Relaxed structures: CdHg3MgSe5

The Mg and Cd atoms of CdHg3MgSe5 were arranged in different patterns on the sites that they share. All patterns used one cell of 20 atoms with 4 of these sites, and the atoms and the lattice relaxed.

CdHg3MgSe5 (Imm2), relaxed in HSE06 (VASP):
{"group": "Imm2", "cell": {"a": 4.341, "b": 4.341, "c": 30.508}, "sites": [["Cd", "2b", 0, 0.5, 0.5011], ["Hg", "2b", 0, 0.5, 0.1027], ["Hg", "2b", 0, 0.5, 0.2971], ["Hg", "2b", 0, 0.5, 0.8993], ["Mg", "2b", 0, 0.5, 0.6999], ["Se", "2a", 0, 0, 0.154], ["Se", "2a", 0, 0, 0.3482], ["Se", "2a", 0, 0, 0.5514], ["Se", "2a", 0, 0, 0.7457], ["Se", "2a", 0, 0, 0.9506]]}

CdHg3MgSe5 (C2221), relaxed in PBEsol (GPAW):
{"group": "C222_1", "cell": {"a": 6.104, "b": 30.324, "c": 6.105}, "sites": [["Cd", "4b", 0, 0.3492, 0.25], ["Hg", "4b", 0, 0.0508, 0.75], ["Hg", "4b", 0, 0.2499, 0.75], ["Hg", "4b", 0, 0.4485, 0.75], ["Mg", "4b", 0, 0.1505, 0.25], ["Se", "4a", 0.2486, 0.5, 0], ["Se", "8c", 0.2461, 0.1025, 0.0028], ["Se", "8c", 0.2462, 0.1987, 0.4958]]}

CdHg3MgSe5 (C2221), relaxed in r2SCAN (VASP):
{"group": "C222_1", "cell": {"a": 6.144, "b": 30.498, "c": 6.145}, "sites": [["Cd", "4b", 0, 0.3491, 0.25], ["Hg", "4b", 0, 0.0505, 0.75], ["Hg", "4b", 0, 0.2498, 0.75], ["Hg", "4b", 0, 0.448, 0.75], ["Mg", "4b", 0, 0.1505, 0.25], ["Se", "4a", 0.2472, 0.5, 0], ["Se", "8c", 0.2434, 0.1028, 0.0042], ["Se", "8c", 0.2441, 0.1986, 0.4933]]}

CdHg3MgSe5 (C222), relaxed in PBEsol (GPAW):
{"group": "C222", "cell": {"a": 6.105, "b": 30.325, "c": 6.105}, "sites": [["Cd", "4g", 0, 0.4005, 0], ["Hg", "2a", 0, 0, 0], ["Hg", "2c", 0, 0.5, 0.5], ["Hg", "4g", 0, 0.1984, 0], ["Hg", "4h", 0, 0.3008, 0.5], ["Mg", "4h", 0, 0.0993, 0.5], ["Se", "4k", 0.25, 0.25, 0.2485], ["Se", "8l", 0.2467, 0.0513, 0.2533], ["Se", "8l", 0.2469, 0.1475, 0.7456]]}

CdHg3MgSe5 (C222), relaxed in r2SCAN (VASP):
{"group": "C222", "cell": {"a": 6.145, "b": 30.504, "c": 6.143}, "sites": [["Cd", "4g", 0, 0.0995, 0], ["Hg", "2b", 0, 0.5, 0], ["Hg", "2d", 0, 0, 0.5], ["Hg", "4g", 0, 0.3021, 0], ["Hg", "4h", 0, 0.1996, 0.5], ["Mg", "4h", 0, 0.4008, 0.5], ["Se", "4k", 0.25, 0.25, 0.7531], ["Se", "8l", 0.2448, 0.4485, 0.7449], ["Se", "8l", 0.2452, 0.3527, 0.2573]]}
